Relaxed structures: FeW3

In FeW3, one W atom in 24 (next to 8 W) was replaced by Ni, Cu or Ru. All runs used one cell of 32 atoms, in which the atoms and the lattice relaxed.

FeW3 (Fm-3m), spin-polarized, relaxed in r2SCAN (VASP):
{"group": "Fm-3m", "cell": {"a": 6.217}, "sites": [["Fe", "4a", 0, 0, 0], ["W", "4b", 0, 0, 0.5], ["W", "8c", 0.25, 0.25, 0.25]]}

Ni substituting for W (next to 8 W) in FeW3 (Fm-3m), 1 in 24, spin-polarized, relaxed in r2SCAN (VASP):
{"group": "Fm-3m", "cell": {"a": 12.378}, "sites": [["Fe", "8c", 0.25, 0.25, 0.25], ["Fe", "24e", 0, 0, 0.2508], ["Ni", "4b", 0, 0, 0.5], ["W", "4a", 0, 0, 0], ["W", "24d", 0, 0.25, 0.25], ["W", "32f", 0.1229, 0.1229, 0.3771], ["W", "32f", 0.1257, 0.1257, 0.1257]]}

Ni substituting for W (next to 8 W) in FeW3 (Fm-3m), 1 in 24, spin-polarized, relaxed in PBEsol (VASP):
{"group": "Fm-3m", "cell": {"a": 12.268}, "sites": [["Fe", "8c", 0.25, 0.25, 0.25], ["Fe", "24e", 0, 0, 0.2503], ["Ni", "4b", 0, 0, 0.5], ["W", "4a", 0, 0, 0], ["W", "24d", 0, 0.25, 0.25], ["W", "32f", 0.1229, 0.1229, 0.3771], ["W", "32f", 0.1256, 0.1256, 0.1256]]}

Cu substituting for W (next to 8 W) in FeW3 (Fm-3m), 1 in 24, spin-polarized, relaxed in r2SCAN (VASP):
{"group": "Fm-3m", "cell": {"a": 12.384}, "sites": [["Cu", "4b", 0, 0, 0.5], ["Fe", "8c", 0.25, 0.25, 0.25], ["Fe", "24e", 0, 0, 0.2514], ["W", "4a", 0, 0, 0], ["W", "24d", 0, 0.25, 0.25], ["W", "32f", 0.1239, 0.1239, 0.3761], ["W", "32f", 0.1254, 0.1254, 0.1254]]}

Cu substituting for W (next to 8 W) in FeW3 (Fm-3m), 1 in 24, spin-polarized, relaxed in PBEsol (VASP):
{"group": "Fm-3m", "cell": {"a": 12.277}, "sites": [["Cu", "4b", 0, 0, 0.5], ["Fe", "8c", 0.25, 0.25, 0.25], ["Fe", "24e", 0, 0, 0.2507], ["W", "4a", 0, 0, 0], ["W", "24d", 0, 0.25, 0.25], ["W", "32f", 0.1239, 0.1239, 0.3761], ["W", "32f", 0.1253, 0.1253, 0.1253]]}

Ru substituting for W (next to 8 W) in FeW3 (Fm-3m), 1 in 24, spin-polarized, relaxed in r2SCAN (VASP):
{"group": "Fm-3m", "cell": {"a": 12.407}, "sites": [["Fe", "8c", 0.25, 0.25, 0.25], ["Fe", "24e", 0, 0, 0.2507], ["Ru", "4b", 0, 0, 0.5], ["W", "4a", 0, 0, 0], ["W", "24d", 0, 0.25, 0.25], ["W", "32f", 0.1249, 0.1249, 0.3751], ["W", "32f", 0.1253, 0.1253, 0.1253]]}

Ru substituting for W (next to 8 W) in FeW3 (Fm-3m), 1 in 24, spin-polarized, relaxed in PBEsol (VASP):
{"group": "Fm-3m", "cell": {"a": 12.299}, "sites": [["Fe", "8c", 0.25, 0.25, 0.25], ["Fe", "24e", 0, 0, 0.2516], ["Ru", "4b", 0, 0, 0.5], ["W", "4a", 0, 0, 0], ["W", "24d", 0, 0.25, 0.25], ["W", "32f", 0.1251, 0.1251, 0.3749], ["W", "32f", 0.1252, 0.1252, 0.1252]]}
